Relaxed structures: PtPdSe4

Sheets with different numbers of (100) layers were taken from layered PtPdSe4, stacked as in the bulk. Indices refer to the conventional cell of the ordered crystal (C2/m). On the hexagonal axes of the simpler crystal in which Pd and Pt aren't told apart, (100) is of the type {0001}. Each sheet stands free in vacuum, and its atoms and in-plane lattice relaxed.

PtPdSe4 (C2/m), relaxed in r2SCAN+D3(BJ) (our DFT code):
{"group": "C2/m", "cell": {"a": 11.909, "b": 3.744, "c": 6.481, "beta": 122.97}, "sites": [["Pd", "2a", 0, 0, 0], ["Pt", "2d", 0, 0.5, 0.5], ["Se", "4i", 0.128, 0, 0.4624], ["Se", "4i", 0.1307, 0.5, 0.9624]]}

PtPdSe4 (C2/m), relaxed in rVV10 (our DFT code):
{"group": "C2/m", "cell": {"a": 12.072, "b": 3.832, "c": 6.637, "beta": 123.32}, "sites": [["Pd", "2a", 0, 0, 0], ["Pt", "2d", 0, 0.5, 0.5], ["Se", "4i", 0.1294, 0, 0.4639], ["Se", "4i", 0.1323, 0.5, 0.9638]]}

PtPdSe4 (C2/m), relaxed in LDA (SIESTA):
{"group": "C2/m", "cell": {"a": 11.624, "b": 3.741, "c": 6.476, "beta": 123.8}, "sites": [["Pd", "2a", 0, 0, 0], ["Pt", "2d", 0, 0.5, 0.5], ["Se", "4i", 0.134, 0, 0.4677], ["Se", "4i", 0.1365, 0.5, 0.969]]}

A sheet of PtPdSe4 (C2/m), 1 layer, relaxed in r2SCAN+D3(BJ) (our DFT code):
6
Lattice="3.6778 0 0 0 6.367 0 0 0 15.6695" pbc="T T F"
Se 1.839 1.065 6.505
Se 0 4.24 6.504
Pd 0 0 7.835
Pt 1.839 3.184 7.835
Se 0 2.127 9.166
Se 1.839 5.302 9.165

A sheet of PtPdSe4 (C2/m), 1 layer, relaxed in rVV10 (our DFT code):
6
Lattice="3.7519 0 0 0 6.4987 0 0 0 15.6695" pbc="T T F"
Se 1.876 1.088 6.48
Se 0 4.328 6.479
Pd 0 0 7.835
Pt 1.876 3.249 7.835
Se 0 2.171 9.191
Se 1.876 5.411 9.189

A sheet of PtPdSe4 (C2/m), 1 layer, relaxed in LDA (SIESTA):
6
Lattice="3.6601 0 0 0 6.3338 0 0 0 15.6695" pbc="T T F"
Se 1.83 1.053 6.491
Se 0 4.223 6.485
Pd 0 0 7.835
Pt 1.83 3.167 7.835
Se 0 2.111 9.185
Se 1.83 5.281 9.178

A sheet of PtPdSe4 (C2/m), 2 layers, relaxed in r2SCAN+D3(BJ) (our DFT code):
12
Lattice="3.7034 0 0 0 6.4097 0 0 0 20.7168" pbc="T T F"
Se 1.852 1.082 6.429
Se 0 4.266 6.433
Pd 0 0.006 7.756
Pt 1.852 3.209 7.765
Se 0 2.145 9.059
Se 1.852 5.343 9.065
Se 1.852 1.062 11.658
Se 0 4.274 11.652
Pd 1.852 3.202 12.961
Pt 0 6.408 12.952
Se 0 2.125 14.288
Se 1.852 5.352 14.284

A sheet of PtPdSe4 (C2/m), 2 layers, relaxed in rVV10 (our DFT code):
12
Lattice="3.7878 0 0 0 6.5581 0 0 0 20.7168" pbc="T T F"
Se 1.894 1.114 6.426
Se 0 4.363 6.437
Pd 0 0.009 7.779
Pt 1.894 3.284 7.792
Se 0 2.199 9.107
Se 1.894 5.468 9.114
Se 1.894 1.082 11.61
Se 0 4.372 11.603
Pd 1.894 3.272 12.938
Pt 0 6.556 12.925
Se 0 2.168 14.291
Se 1.894 5.477 14.28

A sheet of PtPdSe4 (C2/m), 2 layers, relaxed in LDA (SIESTA):
12
Lattice="3.7015 0 0 0 6.3999 0 0 0 20.7168" pbc="T T F"
Se 1.851 1.072 6.574
Se 0 4.254 6.581
Pd 0 0.001 7.913
Pt 1.851 3.197 7.926
Se 0 2.135 9.223
Se 1.851 5.334 9.229
Se 1.851 1.068 11.494
Se 0 4.268 11.488
Pt 0 0.005 12.79
Pd 1.851 3.201 12.804
Se 0 2.13 14.143
Se 1.851 5.348 14.136
